Relaxed structures: Fe2Ge3Si

Shear strain was applied to Fe2Ge3Si between [001] and [010]. The strain is the decrease of the right angle between them, in hundredths of a radian. Indices refer to the conventional cell of the ordered crystal (Fmm2). On the tetragonal axes of the simpler crystal in which Si and Ge aren't told apart, [001] is of the type <110> and [010] is of the type <110>. Only the atoms relaxed in the strained cells.

Fe2Ge3Si (Fmm2), +1.5% shear strain between [001] and [010], spin-polarized, relaxed in PBEsol (GPAW):
{"group": "Cm", "cell": {"a": 8.128, "b": 4.844, "c": 5.717, "beta": 134.44}, "sites": [["Fe", "4b", 0.0029, 0.25, 0.506], ["Ge", "2a", 0.1527, 0, 0.3048], ["Ge", "2a", 0.1573, 0.5, 0.0024], ["Ge", "2a", 0.3442, 0, 0.0003], ["Si", "2a", 0.3399, 0.5, 0.6805]]}

Fe2Ge3Si (Fmm2), +3% shear strain between [001] and [010], spin-polarized, relaxed in PBEsol (GPAW):
{"group": "Cm", "cell": {"a": 8.129, "b": 4.844, "c": 5.674, "beta": 134.01}, "sites": [["Fe", "4b", 0.0028, 0.25, 0.506], ["Ge", "2a", 0.1531, 0, 0.3047], ["Ge", "2a", 0.1579, 0.5, 0.0034], ["Ge", "2a", 0.3438, 0, 0.9993], ["Si", "2a", 0.3395, 0.5, 0.6805]]}

Fe2Ge3Si (Fmm2), +4.5% shear strain between [001] and [010], spin-polarized, relaxed in PBEsol (GPAW):
{"group": "Cm", "cell": {"a": 8.13, "b": 4.844, "c": 5.63, "beta": 133.58}, "sites": [["Fe", "4b", 0.0027, 0.25, 0.506], ["Ge", "2a", 0.1534, 0, 0.3046], ["Ge", "2a", 0.1586, 0.5, 0.0045], ["Ge", "2a", 0.3434, 0, 0.9983], ["Si", "2a", 0.3392, 0.5, 0.6806]]}
